Relaxed structures: Si3C2Ge

Hydrostatic pressure was applied to Si3C2Ge. The atoms and the lattice relaxed at each pressure.

Si3C2Ge (C222), at 3 GPa, relaxed in r2SCAN (VASP):
{"group": "C222", "cell": {"a": 4.703, "b": 14.067, "c": 4.743}, "sites": [["C", "2b", 0, 0.5, 0], ["C", "2d", 0, 0, 0.5], ["C", "4g", 0, 0.1567, 0], ["Ge", "4h", 0, 0.3315, 0.5], ["Si", "4k", 0.25, 0.25, 0.1752], ["Si", "8l", 0.2242, 0.0737, 0.7619]]}

Si3C2Ge (C222), at 3 GPa, relaxed in PBEsol (GPAW):
{"group": "C222", "cell": {"a": 4.689, "b": 14.075, "c": 4.751}, "sites": [["C", "2b", 0, 0.5, 0], ["C", "2d", 0, 0, 0.5], ["C", "4g", 0, 0.1556, 0], ["Ge", "4h", 0, 0.3301, 0.5], ["Si", "4k", 0.25, 0.25, 0.1663], ["Si", "8l", 0.2233, 0.0728, 0.7632]]}

Si3C2Ge (C222), at 6 GPa, relaxed in r2SCAN (VASP):
{"group": "C222", "cell": {"a": 4.674, "b": 13.984, "c": 4.716}, "sites": [["C", "2b", 0, 0.5, 0], ["C", "2d", 0, 0, 0.5], ["C", "4g", 0, 0.1565, 0], ["Ge", "4h", 0, 0.3312, 0.5], ["Si", "4k", 0.25, 0.25, 0.1735], ["Si", "8l", 0.2243, 0.0735, 0.762]]}

Si3C2Ge (C222), at 6 GPa, relaxed in PBEsol (GPAW):
{"group": "C222", "cell": {"a": 4.657, "b": 13.995, "c": 4.724}, "sites": [["C", "2b", 0, 0.5, 0], ["C", "2d", 0, 0, 0.5], ["C", "4g", 0, 0.1552, 0], ["Ge", "4h", 0, 0.3296, 0.5], ["Si", "4k", 0.25, 0.25, 0.1641], ["Si", "8l", 0.2234, 0.0726, 0.7633]]}

Si3C2Ge (C222), at 9 GPa, relaxed in r2SCAN (VASP):
{"group": "C222", "cell": {"a": 4.646, "b": 13.908, "c": 4.691}, "sites": [["C", "2b", 0, 0.5, 0], ["C", "2d", 0, 0, 0.5], ["C", "4g", 0, 0.1562, 0], ["Ge", "4h", 0, 0.3309, 0.5], ["Si", "4k", 0.25, 0.25, 0.1719], ["Si", "8l", 0.2244, 0.0734, 0.7621]]}

Si3C2Ge (C222), at 9 GPa, relaxed in PBEsol (GPAW):
{"group": "C222", "cell": {"a": 4.628, "b": 13.92, "c": 4.698}, "sites": [["C", "2b", 0, 0.5, 0], ["C", "2d", 0, 0, 0.5], ["C", "4g", 0, 0.1548, 0], ["Ge", "4h", 0, 0.3292, 0.5], ["Si", "4k", 0.25, 0.25, 0.1618], ["Si", "8l", 0.2236, 0.0724, 0.7634]]}
